Relaxed structures: MgZnS2

A uniaxial stress strained MgZnS2 along [110]. Positive strain is tensile. The atoms and the rest of the lattice relaxed, so that the only stress is the imposed one.

MgZnS2 (I-42d), relaxed in HSE06 (our DFT code):
{"group": "I-42d", "cell": {"a": 5.554, "c": 11.056}, "sites": [["Mg", "4a", 0, 0, 0], ["S", "8d", 0.2365, 0.75, 0.625], ["Zn", "4b", 0, 0, 0.5]]}

MgZnS2 (I-42d), relaxed in MS1 (VASP):
{"group": "I-42d", "cell": {"a": 5.561, "c": 11.046}, "sites": [["Mg", "4a", 0, 0, 0], ["S", "8d", 0.2362, 0.75, 0.625], ["Zn", "4b", 0, 0, 0.5]]}

MgZnS2 (I-42d), relaxed in HISS (our DFT code):
{"group": "I-42d", "cell": {"a": 5.53, "c": 10.997}, "sites": [["Mg", "4a", 0, 0, 0], ["S", "8d", 0.2354, 0.75, 0.625], ["Zn", "4b", 0, 0, 0.5]]}

MgZnS2 (I-42d), relaxed in vdW-DF-cx (SIESTA):
{"group": "I-42d", "cell": {"a": 5.589, "c": 11.085}, "sites": [["Mg", "4a", 0, 0, 0], ["S", "8d", 0.2347, 0.75, 0.625], ["Zn", "4b", 0, 0, 0.5]]}

MgZnS2 (I-42d), +1% uniaxial strain along [110], relaxed in HSE06 (our DFT code):
{"group": "Fdd2", "cell": {"a": 7.856, "b": 7.933, "c": 10.98}, "sites": [["Mg", "8a", 0, 0, 0.2506], ["S", "16b", 0.0066, 0.2431, 0.8746], ["Zn", "8a", 0, 0, 0.7503]]}

MgZnS2 (I-42d), +1% uniaxial strain along [110], relaxed in PBEsol (our DFT code):
{"group": "Fdd2", "cell": {"a": 7.808, "b": 7.885, "c": 10.867}, "sites": [["Mg", "8a", 0, 0, 0.2507], ["S", "16b", 0.0086, 0.241, 0.8745], ["Zn", "8a", 0, 0, 0.7502]]}

MgZnS2 (I-42d), +1% uniaxial strain along [110], relaxed in r2SCAN (our DFT code):
{"group": "Fdd2", "cell": {"a": 7.834, "b": 7.91, "c": 10.93}, "sites": [["Mg", "8a", 0, 0, 0.2507], ["S", "16b", 0.0075, 0.2421, 0.8745], ["Zn", "8a", 0, 0, 0.7502]]}

MgZnS2 (I-42d), +1% uniaxial strain along [110], relaxed in MS1 (VASP):
{"group": "Fdd2", "cell": {"a": 7.863, "b": 7.942, "c": 10.958}, "sites": [["Mg", "8a", 0, 0, 0.2498], ["S", "16b", 0.0073, 0.2433, 0.8744], ["Zn", "8a", 0, 0, 0.7514]]}

MgZnS2 (I-42d), +1% uniaxial strain along [110], relaxed in HISS (our DFT code):
{"group": "Fdd2", "cell": {"a": 7.824, "b": 7.9, "c": 10.921}, "sites": [["Mg", "8a", 0, 0, 0.2507], ["S", "16b", 0.0072, 0.2425, 0.8745], ["Zn", "8a", 0, 0, 0.7503]]}

MgZnS2 (I-42d), +2% uniaxial strain along [110], relaxed in HSE06 (our DFT code):
{"group": "Fdd2", "cell": {"a": 7.859, "b": 8.011, "c": 10.901}, "sites": [["Mg", "8a", 0, 0, 0.2513], ["S", "16b", 0.0065, 0.2429, 0.8741], ["Zn", "8a", 0, 0, 0.7505]]}

MgZnS2 (I-42d), +2% uniaxial strain along [110], relaxed in PBEsol (our DFT code):
{"group": "Fdd2", "cell": {"a": 7.811, "b": 7.963, "c": 10.785}, "sites": [["Mg", "8a", 0, 0, 0.2515], ["S", "16b", 0.0084, 0.2408, 0.874], ["Zn", "8a", 0, 0, 0.7505]]}

MgZnS2 (I-42d), +2% uniaxial strain along [110], relaxed in r2SCAN (our DFT code):
{"group": "Fdd2", "cell": {"a": 7.838, "b": 7.988, "c": 10.851}, "sites": [["Mg", "8a", 0, 0, 0.2513], ["S", "16b", 0.0074, 0.2419, 0.8741], ["Zn", "8a", 0, 0, 0.7505]]}

MgZnS2 (I-42d), +2% uniaxial strain along [110], relaxed in MS1 (VASP):
{"group": "Fdd2", "cell": {"a": 7.868, "b": 8.021, "c": 10.872}, "sites": [["Mg", "8a", 0, 0, 0.2514], ["S", "16b", 0.0066, 0.2427, 0.8741], ["Zn", "8a", 0, 0, 0.7504]]}

MgZnS2 (I-42d), +2% uniaxial strain along [110], relaxed in HISS (our DFT code):
{"group": "Fdd2", "cell": {"a": 7.827, "b": 7.978, "c": 10.842}, "sites": [["Mg", "8a", 0, 0, 0.2513], ["S", "16b", 0.0071, 0.2423, 0.8741], ["Zn", "8a", 0, 0, 0.7505]]}

MgZnS2 (I-42d), +3% uniaxial strain along [110], relaxed in HSE06 (our DFT code):
{"group": "Fdd2", "cell": {"a": 7.863, "b": 8.09, "c": 10.82}, "sites": [["Mg", "8a", 0, 0, 0.2519], ["S", "16b", 0.0064, 0.2428, 0.8737], ["Zn", "8a", 0, 0, 0.7508]]}

MgZnS2 (I-42d), +3% uniaxial strain along [110], relaxed in PBEsol (our DFT code):
{"group": "Fdd2", "cell": {"a": 7.815, "b": 8.041, "c": 10.7}, "sites": [["Mg", "8a", 0, 0, 0.2522], ["S", "16b", 0.0083, 0.2406, 0.8735], ["Zn", "8a", 0, 0, 0.7507]]}

MgZnS2 (I-42d), +3% uniaxial strain along [110], relaxed in r2SCAN (our DFT code):
{"group": "Fdd2", "cell": {"a": 7.842, "b": 8.067, "c": 10.768}, "sites": [["Mg", "8a", 0, 0, 0.252], ["S", "16b", 0.0073, 0.2418, 0.8736], ["Zn", "8a", 0, 0, 0.7507]]}

MgZnS2 (I-42d), +3% uniaxial strain along [110], relaxed in MS1 (VASP):
{"group": "Fdd2", "cell": {"a": 7.869, "b": 8.099, "c": 10.793}, "sites": [["Mg", "8a", 0, 0, 0.2524], ["S", "16b", 0.0063, 0.2424, 0.8737], ["Zn", "8a", 0, 0, 0.7502]]}

MgZnS2 (I-42d), +3% uniaxial strain along [110], relaxed in HISS (our DFT code):
{"group": "Fdd2", "cell": {"a": 7.83, "b": 8.056, "c": 10.761}, "sites": [["Mg", "8a", 0, 0, 0.252], ["S", "16b", 0.007, 0.2421, 0.8736], ["Zn", "8a", 0, 0, 0.7508]]}

MgZnS2 (I-42d), +3% uniaxial strain along [110], relaxed in vdW-DF-cx (SIESTA):
{"group": "Fdd2", "cell": {"a": 7.915, "b": 8.14, "c": 10.823}, "sites": [["Mg", "8a", 0, 0, 0.2522], ["S", "16b", 0.0073, 0.2417, 0.8735], ["Zn", "8a", 0, 0, 0.7508]]}

MgZnS2 (I-42d), +3% uniaxial strain along [110], other dimensions held, relaxed in HSE06 (our DFT code):
{"group": "Fdd2", "cell": {"a": 7.854, "b": 8.09, "c": 11.056}, "sites": [["Mg", "8a", 0, 0, 0.2518], ["S", "16b", 0.0064, 0.2427, 0.8737], ["Zn", "8a", 0, 0, 0.7507]]}

MgZnS2 (I-42d), +3% uniaxial strain along [110], other dimensions held, relaxed in PBEsol (our DFT code):
{"group": "Fdd2", "cell": {"a": 7.806, "b": 8.041, "c": 10.946}, "sites": [["Mg", "8a", 0, 0, 0.2521], ["S", "16b", 0.0084, 0.2405, 0.8736], ["Zn", "8a", 0, 0, 0.7507]]}

MgZnS2 (I-42d), +3% uniaxial strain along [110], other dimensions held, relaxed in r2SCAN (our DFT code):
{"group": "Fdd2", "cell": {"a": 7.832, "b": 8.067, "c": 11.008}, "sites": [["Mg", "8a", 0, 0, 0.2519], ["S", "16b", 0.0073, 0.2417, 0.8737], ["Zn", "8a", 0, 0, 0.7507]]}

MgZnS2 (I-42d), +3% uniaxial strain along [110], other dimensions held, relaxed in MS1 (VASP):
{"group": "Fdd2", "cell": {"a": 7.863, "b": 8.099, "c": 11.048}, "sites": [["Mg", "8a", 0, 0, 0.2522], ["S", "16b", 0.0063, 0.2425, 0.8738], ["Zn", "8a", 0, 0, 0.7501]]}

MgZnS2 (I-42d), +3% uniaxial strain along [110], other dimensions held, relaxed in HISS (our DFT code):
{"group": "Fdd2", "cell": {"a": 7.821, "b": 8.056, "c": 10.997}, "sites": [["Mg", "8a", 0, 0, 0.2519], ["S", "16b", 0.007, 0.2421, 0.8737], ["Zn", "8a", 0, 0, 0.7507]]}
